EuRu2BP (Cmcm)

The starting structure is that of SmRu2CP (Cmcm), with Sm replaced by Eu, and C replaced by B.

Method
VASP relaxed the atoms and the lattice in PBE+U, with PBE PAW potentials (B, P, Ru_pv, Eu), a 520 eV cutoff, Gaussian smearing of 0.1 eV, U = 6 eV on Eu f and 7×7×4 k-points along the computed cell's own vectors. The spins are collinear and spin–orbit coupling is left out, so no moment has an orbital part. An atom's moment is the part within a sphere round it, so the atoms' moments needn't add up to the cell's. In a test, a search of spin orders like the one below ended with antiparallel spins for three in four known antiferromagnets, and with parallel ones for seven in eight ferromagnets.

Computing times, on virtual CPUs of a shared server
Method | k-points | Work | Runs | Total CPU time
PBE+U (VASP) | 7×7×4 | 1 cell of 10 atoms, relaxed | 7 | 56 h
A total includes any relaxation, mostly from another method's geometry, and further runs for band edges, spin states, other properties or references, whose cells and meshes can differ.

The PBE+U formation energy is against the pure elements, each relaxed by the same method, and has no fitted corrections. In a test on known compounds, such values lay typically 0.05 eV per atom from measured enthalpies, and over 0.18 in one case of ten. It doesn't show whether the crystal is stable against other compounds.

Results
Property | Method and value
Net spin moment of the 10-atom cell | PBE+U gives 13.61 μB
Formation energy | PBE+U gives −0.444 eV/atom
Volume | PBE+U gives 15.89 Å³ per atom

In PBE+U the state given has parallel spins, and no gap or one of under 0.1 eV. Its spins started with sizes of 7 μB on Eu. The crystal was first relaxed from a start with parallel spins, and one other pattern of signs was then tried at that geometry. The first state is the one given. The other had antiparallel spins that cancel, and lay 4 meV per atom of Eu above it. So small a difference leaves the true order open. The relaxation kept the symmetry of the atoms and their starting spins. Any distortions of under 0.02 Å were then averaged out.

Structure
The crystal is orthorhombic, Cmcm (No. 63), with a = 4.048 Å, b = 10.982 Å, c = 7.148 Å. These and the sites are of the conventional cell, and the computed one has 10 atoms.

Element | Site | Position | Spin moment in PBE+U (μB)
B | 4b | 0, 1/2, 0 | 0.01
P | 4c | 0, 0.2303, 3/4 | −0.01
Ru | 8f | 0, 0.3261, 0.0581 | −0.10
Eu | 4c | 0, 0.0468, 1/4 | 6.62